Relaxed structures: CaMg2Sb2

Films of CaMg2Sb2 with (10-11) faces were cut to different thicknesses. Each has the bulk's composition, and bare surfaces. The in-plane lattice was held at the bulk's, and all atoms relaxed.

The (10-11) surface of CaMg2Sb2 (P-3m1), 7.1 Å film, relaxed in r2SCAN:
10
Lattice="4.6602 0 0 -2.3301 8.5756 0 0 0 19.5499" pbc="T T F"
Sb 0 8.12 6.45
Mg 0 5.732 7.721
Mg 2.33 7.805 7.963
Ca 2.33 1.765 8.534
Sb 2.33 4.867 9.059
Sb 0 0.919 10.491
Ca 0 4.021 11.015
Mg 2.33 6.557 11.587
Mg 2.33 0.054 11.829
Sb 0 6.242 13.1

The (10-11) surface of CaMg2Sb2 (P-3m1), 7.1 Å film, relaxed in PBEsol:
10
Lattice="4.6373 0 0 -2.3186 8.4662 0 0 0 19.5499" pbc="T T F"
Sb 0 8.016 6.427
Mg 0 5.65 7.74
Mg 2.319 7.707 7.968
Ca 2.319 1.738 8.53
Sb 2.319 4.798 9.093
Sb 0 0.915 10.457
Ca 0 3.974 11.02
Mg 2.319 6.472 11.582
Mg 2.319 0.063 11.81
Sb 0 6.163 13.123

The (10-11) surface of CaMg2Sb2 (P-3m1), 10.6 Å film, relaxed in r2SCAN:
15
Lattice="4.6602 0 0 -2.3301 8.5756 0 0 0 23.0894" pbc="T T F"
Sb 0 7.949 6.381
Mg 2.33 7.762 7.834
Mg 0 5.74 8.003
Ca 2.33 1.796 8.314
Sb 2.33 4.806 9.285
Sb 0 0.974 10.213
Mg 2.33 6.884 11.217
Ca 0 3.857 11.545
Mg 2.33 0.831 11.872
Sb 0 6.741 12.877
Sb 2.33 2.909 13.804
Ca 2.33 5.919 14.775
Mg 0 1.975 15.086
Mg 0 8.528 15.255
Sb 2.33 8.341 16.708

The (10-11) surface of CaMg2Sb2 (P-3m1), 10.6 Å film, relaxed in PBEsol:
15
Lattice="4.6373 0 0 -2.3186 8.4662 0 0 0 23.0894" pbc="T T F"
Sb 0 7.798 6.383
Mg 2.319 7.623 7.865
Mg 0 5.629 8.061
Ca 2.319 1.731 8.313
Sb 2.319 4.679 9.336
Sb 0 0.963 10.199
Mg 2.319 6.778 11.228
Ca 0 3.808 11.545
Mg 2.319 0.838 11.862
Sb 0 6.653 12.89
Sb 2.319 2.937 13.753
Ca 2.319 5.886 14.776
Mg 0 1.988 15.029
Mg 0 8.459 15.225
Sb 2.319 8.285 16.706

The (10-11) surface of CaMg2Sb2 (P-3m1), 14.2 Å film, relaxed in r2SCAN:
20
Lattice="4.6602 0 0 -2.3301 8.5756 0 0 0 26.6289" pbc="T T F"
Sb 0 7.943 6.352
Mg 2.33 7.766 7.807
Mg 0 5.767 8.02
Ca 2.33 1.813 8.265
Sb 2.33 4.838 9.31
Sb 0 0.968 10.154
Mg 2.33 6.896 11.309
Ca 0 3.875 11.511
Mg 2.33 0.784 11.75
Sb 0 6.742 12.975
Sb 2.33 2.901 13.653
Mg 2.33 0.284 14.878
Ca 2.33 5.768 15.118
Mg 0 2.747 15.32
Sb 0 0.1 16.475
Sb 0 4.806 17.319
Ca 0 7.83 18.364
Mg 2.33 3.876 18.609
Mg 0 1.878 18.822
Sb 2.33 1.701 20.276

The (10-11) surface of CaMg2Sb2 (P-3m1), 14.2 Å film, relaxed in PBEsol:
20
Lattice="4.6373 0 0 -2.3186 8.4662 0 0 0 26.6289" pbc="T T F"
Sb 0 7.783 6.368
Mg 2.319 7.616 7.848
Mg 0 5.644 8.086
Ca 2.319 1.739 8.28
Sb 2.319 4.699 9.368
Sb 0 0.945 10.156
Mg 2.319 6.775 11.328
Ca 0 3.806 11.526
Mg 2.319 0.763 11.757
Sb 0 6.624 12.998
Sb 2.319 2.897 13.631
Mg 2.319 0.291 14.872
Ca 2.319 5.715 15.103
Mg 0 2.745 15.301
Sb 0 0.11 16.472
Sb 0 4.821 17.261
Ca 0 7.781 18.349
Mg 2.319 3.876 18.543
Mg 0 1.904 18.781
Sb 2.319 1.737 20.261

The (10-11) surface of CaMg2Sb2 (P-3m1), 17.7 Å film, relaxed in r2SCAN:
25
Lattice="4.6602 0 0 -2.3301 8.5756 0 0 0 30.1684" pbc="T T F"
Sb 0 7.95 6.34
Mg 2.33 7.776 7.794
Mg 0 5.78 8.013
Ca 2.33 1.818 8.257
Sb 2.33 4.85 9.305
Sb 0 0.972 10.142
Mg 2.33 6.909 11.308
Ca 0 3.883 11.491
Mg 2.33 0.783 11.745
Sb 0 6.763 12.985
Sb 2.33 2.9 13.616
Mg 2.33 0.291 14.948
Ca 2.33 5.786 15.084
Mg 0 2.706 15.221
Sb 0 0.097 16.553
Sb 0 4.809 17.183
Mg 0 2.214 18.423
Ca 0 7.689 18.677
Mg 2.33 4.663 18.86
Sb 2.33 2.025 20.026
Sb 2.33 6.723 20.863
Ca 0 1.178 21.911
Mg 0 5.793 22.155
Mg 2.33 3.797 22.374
Sb 0 3.623 23.829

The (10-11) surface of CaMg2Sb2 (P-3m1), 17.7 Å film, relaxed in PBEsol:
25
Lattice="4.6373 0 0 -2.3186 8.4662 0 0 0 30.1684" pbc="T T F"
Sb 0 7.785 6.366
Mg 2.319 7.62 7.847
Mg 0 5.65 8.089
Ca 2.319 1.737 8.286
Sb 2.319 4.703 9.374
Sb 0 0.939 10.158
Mg 2.319 6.776 11.34
Ca 0 3.804 11.52
Mg 2.319 0.751 11.764
Sb 0 6.632 13.019
Sb 2.319 2.881 13.608
Mg 2.319 0.282 14.952
Ca 2.319 5.712 15.084
Mg 0 2.676 15.216
Sb 0 0.077 16.56
Sb 0 4.793 17.15
Mg 0 2.208 18.404
Ca 0 7.62 18.648
Mg 2.319 4.649 18.828
Sb 2.319 2.019 20.01
Sb 2.319 6.721 20.795
Ca 0 1.221 21.882
Mg 0 5.774 22.08
Mg 2.319 3.804 22.321
Sb 0 3.64 23.802
